Relaxed structures: TlCdInBr6

In TlCdInBr6, a fraction x of the Br atoms was replaced by I. Every composition used one cell of 9 atoms with 6 of these sites, and the atoms and the lattice relaxed.

TlCdInBr6 (P312), relaxed in optB88-vdW (VASP):
{"group": "P312", "cell": {"a": 7.154, "c": 6.94}, "sites": [["Br", "6l", 0.3777, 0.0081, 0.731], ["Cd", "1d", "1/3", "2/3", 0.5], ["In", "1f", "2/3", "1/3", 0.5], ["Tl", "1a", 0, 0, 0]]}

TlCdInBr6 (P312), relaxed in r2SCAN+rVV10 (VASP):
{"group": "P312", "cell": {"a": 7.058, "c": 7.02}, "sites": [["Br", "6l", 0.3746, 0.0089, 0.725], ["Cd", "1d", "1/3", "2/3", 0.5], ["In", "1f", "2/3", "1/3", 0.5], ["Tl", "1a", 0, 0, 0]]}

TlCdInBr6 (P312), relaxed in LDA (SIESTA) (doubtful: it relaxed to a cell whose proportions differ from the given one's by over 8%):
{"group": "P312", "cell": {"a": 6.959, "c": 6.539}, "sites": [["Br", "6l", 0.3821, 0.0048, 0.7434], ["Cd", "1d", "1/3", "2/3", 0.5], ["In", "1f", "2/3", "1/3", 0.5], ["Tl", "1a", 0, 0, 0]]}

TlCdInI2Br4 (C2), relaxed in PBEsol (our DFT code):
{"group": "C2", "cell": {"a": 7.275, "b": 12.212, "c": 7.254, "beta": 93.5}, "sites": [["Br", "4c", 0.1475, 0.4929, 0.7115], ["Br", "4c", 0.1921, 0.1807, 0.7074], ["Cd", "2b", 0, 0.6649, 0.5], ["I", "4c", 0.2031, 0.8166, 0.7489], ["In", "2b", 0, 0.3298, 0.5], ["Tl", "2a", 0, 0.0249, 0]]}

TlCdInI2Br4 (C2), relaxed in optB88-vdW (VASP):
{"group": "C2", "cell": {"a": 7.421, "b": 12.385, "c": 7.187, "beta": 93.83}, "sites": [["Br", "4c", 0.1423, 0.4926, 0.7207], ["Br", "4c", 0.194, 0.1804, 0.7109], ["Cd", "2b", 0, 0.6659, 0.5], ["I", "4c", 0.206, 0.8164, 0.7558], ["In", "2b", 0, 0.3297, 0.5], ["Tl", "2a", 0, 0.0256, 0]]}

TlCdInI3Br3 (P1), relaxed in PBEsol (our DFT code):
9
Lattice="7.2313 0.0032 0.0028 -3.6127 6.3101 -0.0142 0.0028 -0.0147 7.2323" pbc="T T T"
Tl -3.286 6.305 0.18
I 4.462 0.013 1.764
Br 1.376 2.395 2.037
Br 4.898 3.893 2.054
In 3.569 2.09 3.593
Cd -0.049 4.216 3.607
Br 2.518 0.054 5.037
I 5.907 2.174 5.293
I 2.323 4.058 5.321

TlCdInI3Br3 (P1), relaxed in r2SCAN (our DFT code):
9
Lattice="7.2924 0.0005 -0.0206 -3.6455 6.3923 -0.0046 -0.0206 -0.0169 7.4113" pbc="T T T"
Tl -3.262 6.386 0.188
I 4.496 0.025 1.827
Br 1.366 2.418 2.119
Br 4.904 3.937 2.126
In 3.58 2.112 3.669
Cd -0.069 4.273 3.69
Br 2.521 0.06 5.109
I 5.931 2.199 5.378
I 2.331 4.095 5.417

TlCdInI3Br3 (P1), relaxed in optB88-vdW (VASP):
9
Lattice="7.3001 0.0266 -0.0225 -3.6265 6.4632 -0.0303 -0.0222 -0.0484 7.1332" pbc="T T T"
Tl -3.264 6.451 0.275
I 0.82 6.466 1.623
Br 1.412 2.534 1.911
Br 4.98 3.914 1.921
In 3.604 2.128 3.517
Cd -0.057 4.324 3.567
Br 2.457 0.071 4.948
I 5.969 2.215 5.238
I 2.359 4.153 5.27

TlCdInI3Br3 (P1), relaxed in r2SCAN+rVV10 (VASP):
9
Lattice="7.2049 0.0222 -0.0509 -3.5827 6.3991 -0.009 -0.0516 -0.0401 7.1787" pbc="T T T"
Tl -3.193 6.385 0.237
I 4.403 0.018 1.677
Br 1.35 2.48 1.97
Br 4.857 3.902 1.969
In 3.536 2.107 3.531
Cd -0.072 4.287 3.579
Br 2.425 0.071 4.942
I 5.872 2.194 5.234
I 2.31 4.105 5.286

TlCdInI3Br3 (P1), relaxed in LDA (SIESTA) (doubtful: it relaxed to a cell whose proportions differ from the given one's by over 8%):
9
Lattice="6.9361 0.0342 -0.0637 -3.4374 6.3677 -0.0352 -0.0646 -0.0785 6.6245" pbc="T T T"
Tl -3.038 6.346 0.531
I 0.646 6.33 1.327
Br 1.352 2.666 1.627
Br 4.801 3.695 1.618
In 3.403 2.059 3.248
Cd -0.086 4.281 3.347
Br 2.107 0.058 4.522
I -1.186 2.054 4.933
I 2.301 4.17 4.915

TlCdInI5Br (P1), relaxed in PBEsol (our DFT code):
9
Lattice="7.3815 0.0914 -0.0758 -3.6116 6.4241 -0.1019 -0.0781 -0.1654 7.4002" pbc="T T T"
Tl 0.073 0.128 0.221
I 5.017 3.958 1.787
I 0.924 6.35 1.76
Br 1.423 2.36 2.064
In 3.662 2.105 3.595
Cd -0.003 4.21 3.61
I 2.545 0.022 5.297
I -1.3 2.14 5.277
I 2.426 4.128 5.279

TlCdInI5Br (P1), relaxed in r2SCAN (our DFT code):
9
Lattice="7.4745 0.0946 -0.0822 -3.6554 6.5105 -0.1083 -0.0835 -0.1745 7.5874" pbc="T T T"
Tl 0.083 0.145 0.223
I 0.94 6.443 1.833
I 5.063 4.007 1.861
Br 1.444 2.377 2.153
In 3.704 2.129 3.682
Cd -0.004 4.261 3.69
I 2.585 0.024 5.395
I -1.331 2.169 5.377
I 2.459 4.167 5.374

TlCdInI5Br (P1), relaxed in optB88-vdW (VASP):
9
Lattice="7.5253 0.121 -0.0619 -3.6579 6.529 -0.1258 -0.0668 -0.1899 7.315" pbc="T T T"
Tl 0.08 0.14 0.322
I 5.165 4.001 1.707
I 0.913 6.449 1.652
Br 1.515 2.488 1.949
In 3.755 2.15 3.545
Cd 0.015 4.277 3.585
I -1.297 2.113 5.217
I 2.564 0.037 5.254
I 2.492 4.186 5.278

TlCdInI6 (P312), relaxed in PBEsol (our DFT code):
{"group": "P312", "cell": {"a": 7.527, "c": 7.451}, "sites": [["Cd", "1d", "1/3", "2/3", 0.5], ["I", "6l", 0.3667, 0.0045, 0.7284], ["In", "1f", "2/3", "1/3", 0.5], ["Tl", "1a", 0, 0, 0]]}

TlCdInI6 (P312), relaxed in r2SCAN (our DFT code):
{"group": "P312", "cell": {"a": 7.626, "c": 7.652}, "sites": [["Cd", "1d", "1/3", "2/3", 0.5], ["I", "6l", 0.3672, 0.006, 0.7234], ["In", "1f", "2/3", "1/3", 0.5], ["Tl", "1a", 0, 0, 0]]}

TlCdInI6 (P312), relaxed in optB88-vdW (VASP):
{"group": "P312", "cell": {"a": 7.668, "c": 7.413}, "sites": [["Cd", "1d", "1/3", "2/3", 0.5], ["I", "6l", 0.3694, 0.0048, 0.7343], ["In", "1f", "2/3", "1/3", 0.5], ["Tl", "1a", 0, 0, 0]]}

TlCdInI6 (P312), relaxed in r2SCAN+rVV10 (VASP):
{"group": "P312", "cell": {"a": 7.586, "c": 7.44}, "sites": [["Cd", "1d", "1/3", "2/3", 0.5], ["I", "6l", 0.3679, 0.0057, 0.7302], ["In", "1f", "2/3", "1/3", 0.5], ["Tl", "1a", 0, 0, 0]]}

TlCdInI6 (P312), relaxed in LDA (SIESTA) (doubtful: it relaxed to a cell whose proportions differ from the given one's by over 8%):
{"group": "P312", "cell": {"a": 7.445, "c": 6.999}, "sites": [["Cd", "1d", "1/3", "2/3", 0.5], ["I", "6l", 0.3716, 0.002, 0.744], ["In", "1f", "2/3", "1/3", 0.5], ["Tl", "1a", 0, 0, 0]]}
